Crystal record: AgAu2Sn (Cmc21)

AgAu2Sn was derived from Au3Sn (Cmcm) by replacing 33.3% of the Au by Ag in an ordered pattern.

How was it computed?
The geometry is from r2SCAN (our DFT code, 500 eV cutoff) under symmetry constraints. Values from the hybrid HSE06 (our DFT code), PBEsol (our DFT code) and the machine-learned potential PET-OMat-S follow a separate relaxation.

Computing times, on virtual CPUs of a shared AMD EPYC server
Method | k-points | One run
r2SCAN (our DFT code) | 10×10×4 | 3.1 min on 1 CPU
r2SCAN (VASP) | 10×10×4 | not given
PBEsol (our DFT code) | 10×10×4 | 98 s on 1 CPU
r2SCAN+SOC (our DFT code) | 10×10×4 | 5.6 min on 4 CPUs
HSE06 (our DFT code) | 8×8×3 | 4 min on 6 CPUs
HSE12s (our DFT code) | 8×8×3 | 5.1 min on 6 CPUs
PET-OMat-S | n/a | under 1 s on 1 CPU
One run is the wall time to compute the 8-atom cell from scratch, at fixed geometry with those k-points, plus any analysis of its bands, orbitals and charges, which differs between methods.

HSE06 tends to make a metal's bands too wide and its moments too large, so a GGA is often nearer to measurement. The density of states is a broadened average over interpolated bands, and can be 20% or more from the value at the Fermi level itself.

Where are the atoms?
data_AgAu2Sn
_symmetry_space_group_name_H-M 'Cmc21'
_symmetry_Int_Tables_number 36
_cell_length_a 3.374
_cell_length_b 10.728
_cell_length_c 8.855
_cell_angle_alpha 90
_cell_angle_beta 90
_cell_angle_gamma 90
loop_
_atom_site_label
_atom_site_fract_x
_atom_site_fract_y
_atom_site_fract_z
Sn1 0 0.0596 0.24
Au1 0 0.1956 0.7548
Ag1 0 0.3665 0.0027
Au2 0 0.6344 0.0025

What is known of its stability?
At 0 K, PBEsol finds no imaginary vibration at the zone centre, though PET-OMat-S finds almost no stiffness against one strain.

What does the calculation predict?
Method | Formation energy (eV/atom) | Volume per atom (Å³) | Density of states within 0.4 eV of E_F (states/eV per atom)
r2SCAN | 0.009 | 20.04 | 0.35
HSE06 | −0.014 | 19.75 | 0.24
PBEsol | −0.033 | 19.11 | 0.34
PET-OMat-S | −0.052 | 20.49 | n/a

It has no band gap in r2SCAN. It has none in HSE06 or HSE12s either.